Crystal record: HfRuVN3 (Imm2)

HfRuVN3 was derived from HfTiVN3 (Imm2; itself made from TiN by substitution) by replacing Ti by Ru.

How was it computed?
Structure relaxed by PBEsol in our DFT code. Relaxed separately: the hybrid HSE06 (our DFT code), the machine-learned potential PET-OMat-S and r2SCAN (VASP).

Computing times, on virtual CPUs of a shared AMD EPYC server
Method | k-points | One run
PBEsol (our DFT code) | 12×12×12 | 91 s on 1 CPU
r2SCAN (VASP) | 12×12×12 | not given
TM (VASP) | 12×12×12 | not given
HSE06 (our DFT code) | 10×10×10 | 72 s on 8 CPUs
PET-OMat-S | n/a | under 1 s on 1 CPU
PBEsol+DMFT (w2dynamics) | 12×12×12 | not given
One run is the wall time to compute the 6-atom cell from scratch, at fixed geometry with those k-points, plus any analysis of its bands, orbitals and charges, which differs between methods. DMFT's k-points and times are for primitive cells, which can have fewer atoms, and one run covers its bands and all the iterations of its loop.

HSE06 tends to make a metal's bands too wide and its moments too large, so a GGA is often nearer to measurement. The density of states is a broadened average over interpolated bands, and can be 20% or more from the value at the Fermi level itself. A review of the runs doubts the volume per atom, formation energy and density of states from r2SCAN (VASP), TM (VASP) and HSE06 (our DFT code), as a missing or small moment may come from starting with too little spin, or none.

Where are the atoms?
The crystal is orthorhombic (Imm2). Its primitive cell in fractional coordinates:
a, b, c = 3.12, 3.999, 5.663 Å; α, β, γ = 110.67°, 105.99°, 90°
N 0.6577 0.1577 0.3155
N 0.9451 0.4451 0.8902
N 0.3442 0.8442 0.6884
Ru 0.721 0.721 0.442
V 0.3183 0.3183 0.6366
Hf 0.0137 0.0137 0.0273

What does the calculation predict?
Property | PBEsol | HSE06 | PET-OMat-S | r2SCAN
Formation energy (eV/atom) | −0.837 | −0.742 | −0.783 | −0.917
Volume per atom (Å³) | 10.53 | 10.52 | 10.78 | 10.69
Density of states at E_F (states/eV per atom) | 0.43 | 0.19 | n/a | 0.43
Highest phonon at Γ (cm⁻¹) | 638 | n/a | 612 | n/a

It has no band gap in PBEsol, and the states at the Fermi level are mainly V d and Ru d. It has none in HSE06 either. The hybrid HSE12s in our DFT code has no result, as its electronic state failed the program's own checks. Dynamical mean-field theory (PBEsol+DMFT in w2dynamics; U = 4.8 eV and J = 0.62 eV on Ru d; U = 5.8 eV and J = 0.64 eV on V d; a static U of 6 eV on N p) describes the paramagnet at 600 K. Such results depend on U and J, and some true Mott insulators stay metals. The paramagnet is a Fermi liquid. It has a mass enhancement of 1.3 and no large unscreened d moment.

What is known of its stability?
At 0 K, PBEsol finds it unstable against strain.